Relaxed structures: CuNiO2

In CuNiO2, a fraction x of the Ni atoms was replaced by Al. Every composition used one cell of 12 atoms with 3 of these sites, and the atoms and the lattice relaxed.

CuNiO2 (started in C2/m), spin-polarized, relaxed in PBEsol (doubtful: it relaxed to a cell whose proportions differ from the given one's by over 8%):
{"group": "R-3m", "cell": {"a": 2.894, "c": 16.757}, "sites": [["Cu", "3a", 0, 0, 0], ["Ni", "3b", 0, 0, 0.5], ["O", "6c", 0, 0, 0.1081]]}

Cu3AlNi2O6 (C2/m), spin-polarized, relaxed in PBEsol (doubtful: it relaxed to a cell whose proportions differ from the given one's by over 8%):
{"group": "C2/m", "cell": {"a": 4.976, "b": 8.607, "c": 5.858, "beta": 106.42}, "sites": [["Al", "2c", 0, 0, 0.5], ["Cu", "2b", 0, 0.5, 0], ["Cu", "4g", 0, 0.1654, 0], ["Ni", "4h", 0, 0.3333, 0.5], ["O", "4i", 0.1154, 0.5, 0.3234], ["O", "8j", 0.1035, 0.1632, 0.3234]]}

Cu3AlNi2O6 (C2/m), spin-polarized, relaxed in HSE03 (doubtful: this method may have relaxed the cell to another structure than the given one):
{"group": "C2/m", "cell": {"a": 5.161, "b": 8.439, "c": 5.832, "beta": 104.67}, "sites": [["Al", "2c", 0, 0, 0.5], ["Cu", "2b", 0, 0.5, 0], ["Cu", "4g", 0, 0.1705, 0], ["Ni", "4h", 0, 0.3326, 0.5], ["O", "4i", 0.1149, 0.5, 0.3297], ["O", "8j", 0.0944, 0.1657, 0.3245]]}

Cu3AlNi2O6 (C2/m), spin-polarized, relaxed in HSE06 (doubtful: this method may have relaxed the cell to another structure than the given one):
{"group": "C2/m", "cell": {"a": 5.158, "b": 8.433, "c": 5.831, "beta": 104.64}, "sites": [["Al", "2c", 0, 0, 0.5], ["Cu", "2b", 0, 0.5, 0], ["Cu", "4g", 0, 0.171, 0], ["Ni", "4h", 0, 0.3325, 0.5], ["O", "4i", 0.1148, 0.5, 0.33], ["O", "8j", 0.0945, 0.1659, 0.3246]]}

Cu3Al2NiO6 (C2/m), spin-polarized, relaxed in PBEsol (doubtful: it relaxed to a cell whose proportions differ from the given one's by over 8%):
{"group": "C2/m", "cell": {"a": 4.971, "b": 8.561, "c": 5.86, "beta": 106.28}, "sites": [["Al", "4h", 0, 0.1664, 0.5], ["Cu", "2a", 0, 0, 0], ["Cu", "4g", 0, 0.332, 0], ["Ni", "2d", 0, 0.5, 0.5], ["O", "4i", 0.0955, 0, 0.3238], ["O", "8j", 0.1125, 0.3292, 0.3254]]}

Cu3Al2NiO6 (C2/m), spin-polarized, relaxed in HSE06:
{"group": "C2/m", "cell": {"a": 5.045, "b": 8.741, "c": 5.851, "beta": 106.85}, "sites": [["Al", "4h", 0, 0.1666, 0.5], ["Cu", "2a", 0, 0, 0], ["Cu", "4g", 0, 0.322, 0], ["Ni", "2d", 0, 0.5, 0.5], ["O", "4i", 0.0842, 0, 0.3222], ["O", "8j", 0.118, 0.3221, 0.3224]]}

CuAlO2 (R-3m), relaxed in HSE03:
{"group": "R-3m", "cell": {"a": 2.856, "c": 16.936}, "sites": [["Al", "3b", 0, 0, 0.5], ["Cu", "3a", 0, 0, 0], ["O", "6c", 0, 0, 0.1099]]}
